Relaxed structures: FeCoO4

Biaxial strain was applied to a sheet of FeCoO4 in its plane. Positive strain is tensile. Only the atoms relaxed in the strained cells.

A sheet of FeCoO4, +2% biaxial strain in its plane, spin-polarized, relaxed in LDA:
6
Lattice="2.8069 0 0 0 4.8635 0 0 0 14.9274" pbc="T T F"
O 1.403 0.829 6.561
O 0 3.248 6.583
Fe 0 1.638 7.464
Co 1.403 4.07 7.464
O 0 0.029 8.344
O 1.403 2.448 8.366

A sheet of FeCoO4, +4% biaxial strain in its plane, spin-polarized, relaxed in LDA:
6
Lattice="2.862 0 0 0 4.9588 0 0 0 14.9274" pbc="T T F"
O 1.431 0.847 6.592
O 0 3.311 6.614
Fe 0 1.671 7.464
Co 1.431 4.15 7.464
O 0 0.03 8.314
O 1.431 2.494 8.336
